Computed properties of Fe2PtPd (I4/mmm)

Fe2PtPd was built from Co2PtPd (Pmmm; itself made from CoPt by substitution) by replacing Co by Fe, then rearranging the Pd and Pt atoms into a pattern of space group I4/mmm.

PBE: plane-wave DFT (VASP), gave the structure
SevenNet-0: machine-learned potential, relaxed for itself

Computing times, on virtual CPUs of a shared server
Method | k-points | One run
PBE (VASP) | 6×6×6 | 2.3 min on 12 CPUs
SevenNet-0 | n/a | under 1 s on 1 CPU
One run is the wall time to compute the 16-atom cell from scratch, at fixed geometry with those k-points, plus any analysis of its bands, orbitals and charges, which differs between methods.

The density of states is a broadened average over interpolated bands, and can be 20% or more from the value at the Fermi level itself. Bulk Fe2PtPd (I4/mmm order) was computed with parallel spins. At its relaxed geometry under PBE, one antiparallel start ends about 300 meV per magnetic atom higher, and no other order was tried.

The crystal is tetragonal, I4/mmm (No. 139), with a = 7.707 Å, c = 7.496 Å. Its sites are Fe 8f (1/4, 1/4, 1/4), 4d (0, 1/2, 1/4), 4e (0, 0, 0.252); Pd 8i (0, 0.248, 0); Pt 8j (0.248, 1/2, 0).

Formation energy (eV/atom): PBE gives −0.149, SevenNet-0 gives −0.165
Spin moment per atom (μB): PBE gives 1.67
Volume per atom (Å³): PBE gives 13.92, SevenNet-0 gives 13.82
Bulk modulus (GPa): SevenNet-0 gives 127
Density of states within 0.4 eV of E_F (states/eV per atom): PBE gives 0.77

It has no band gap in PBE, and the states at the Fermi level are mainly Fe d. The force field EAM disagrees on the bulk modulus, giving 188 GPa.

At 0 K, SevenNet-0 finds no imaginary vibration at the zone centre. In PBE another ordering, of space group P4/mmm, lies 2 meV/atom lower.